Relaxed structures: Mg2Cu3Ge

In Mg2Cu3Ge, one Ge atom in 4 was replaced by Al, Si or As. All runs used one cell of 24 atoms, in which the atoms and the lattice relaxed.

Al substituting for Ge in Mg2Cu3Ge (R-3m), 1 in 4, relaxed in r2SCAN (VASP):
{"group": "R-3m", "cell": {"a": 10.022, "c": 12.015}, "sites": [["Al", "3a", 0, 0, 0], ["Cu", "18g", 0, 0.2496, 0.5], ["Cu", "18h", 0.0834, 0.1667, 0.1663], ["Ge", "9e", 0, 0.5, 0], ["Mg", "6c", 0, 0, 0.3755], ["Mg", "18h", 0.0003, 0.5001, 0.6238]]}

Al substituting for Ge in Mg2Cu3Ge (R-3m), 1 in 4, relaxed in PBEsol (VASP):
{"group": "R-3m", "cell": {"a": 10.008, "c": 11.989}, "sites": [["Al", "3a", 0, 0, 0], ["Cu", "18g", 0, 0.2496, 0.5], ["Cu", "18h", 0.0833, 0.1666, 0.1665], ["Ge", "9e", 0, 0.5, 0], ["Mg", "6c", 0, 0, 0.3757], ["Mg", "18h", 0, 0.5, 0.3762]]}

Si substituting for Ge in Mg2Cu3Ge (R-3m), 1 in 4, relaxed in r2SCAN (VASP):
{"group": "R-3m", "cell": {"a": 10.012, "c": 11.914}, "sites": [["Cu", "18g", 0, 0.2501, 0.5], ["Cu", "18h", 0.0829, 0.1659, 0.1625], ["Ge", "9e", 0, 0.5, 0], ["Mg", "6c", 0, 0, 0.3751], ["Mg", "18h", 0.0012, 0.5006, 0.624], ["Si", "3a", 0, 0, 0]]}

Si substituting for Ge in Mg2Cu3Ge (R-3m), 1 in 4, relaxed in PBEsol (VASP):
{"group": "R-3m", "cell": {"a": 9.997, "c": 11.885}, "sites": [["Cu", "18g", 0, 0.2501, 0.5], ["Cu", "18h", 0.083, 0.1659, 0.1626], ["Ge", "9e", 0, 0.5, 0], ["Mg", "6c", 0, 0, 0.3751], ["Mg", "18h", 0.0012, 0.5006, 0.624], ["Si", "3a", 0, 0, 0]]}

As substituting for Ge in Mg2Cu3Ge (R-3m), 1 in 4, relaxed in r2SCAN (VASP):
{"group": "R-3m", "cell": {"a": 10.051, "c": 11.998}, "sites": [["As", "3a", 0, 0, 0], ["Cu", "18g", 0, 0.2509, 0.5], ["Cu", "18h", 0.0832, 0.1664, 0.1684], ["Ge", "9e", 0, 0.5, 0], ["Mg", "6c", 0, 0, 0.3767], ["Mg", "18h", 0.001, 0.5005, 0.3762]]}

As substituting for Ge in Mg2Cu3Ge (R-3m), 1 in 4, relaxed in PBEsol (VASP):
{"group": "R-3m", "cell": {"a": 10.037, "c": 11.973}, "sites": [["As", "3a", 0, 0, 0], ["Cu", "18g", 0, 0.2508, 0.5], ["Cu", "18h", 0.0832, 0.1664, 0.1683], ["Ge", "9e", 0, 0.5, 0], ["Mg", "6c", 0, 0, 0.3767], ["Mg", "18h", 0.0009, 0.5004, 0.3762]]}
